Mg4Cu2Zn (R-3m)

The starting structure is a calculated one from the Alexandria database (agm003258092).

We optimised the atoms and lattice with plane-wave r2SCAN in our DFT code, keeping the symmetry. For comparison we relaxed it with PBEsol (our DFT code) and the machine-learned potential PET-OMAD-S.

Computing times, on virtual CPUs of a shared AMD EPYC server
Method | k-points | One run
r2SCAN (our DFT code) | 10×10×10 | 81 s on 1 CPU
r2SCAN (VASP) | 10×10×10 | not given
PBEsol (our DFT code) | 10×10×10 | 48 s on 1 CPU
r2SCAN+D3(BJ)-ATM (our DFT code) | 10×10×10 | 54 s on 1 CPU
HSE06 (our DFT code) | 10×10×10 | 2.4 min on 16 CPUs
HSEsol (our DFT code) | 10×10×10 | 2.1 min on 16 CPUs
PET-OMAD-S | n/a | under 1 s on 1 CPU
One run is the wall time to compute the 7-atom cell from scratch, at fixed geometry with those k-points, plus any analysis of its bands, orbitals and charges, which differs between methods.

The density of states is a broadened average over interpolated bands, and can be 20% or more from the value at the Fermi level itself.

Trigonal, R-3m (No. 166, hexagonal axes), with a = 4.475 Å, c = 21.189 Å
Mg 6c (0, 0, 0.1304), 6c (0, 0, 0.3841)
Cu 6c (0, 0, 0.2572)
Zn 3a (0, 0, 0)

At 0 K, PBEsol finds no imaginary vibration at the zone centre.

Property | r2SCAN | PBEsol | PET-OMAD-S
Formation energy (eV/atom) | −0.026 | −0.023 | −0.032
Volume per atom (Å³) | 17.50 | 17.31 | 17.32
Bulk modulus (GPa) | n/a | 57 | 55
Density of states at E_F (states/eV per atom) | 0.28 | 0.30 | n/a
Highest phonon at Γ (cm⁻¹) | n/a | 279 | 276

It has no band gap in r2SCAN. It has none in HSE06 or HSEsol either.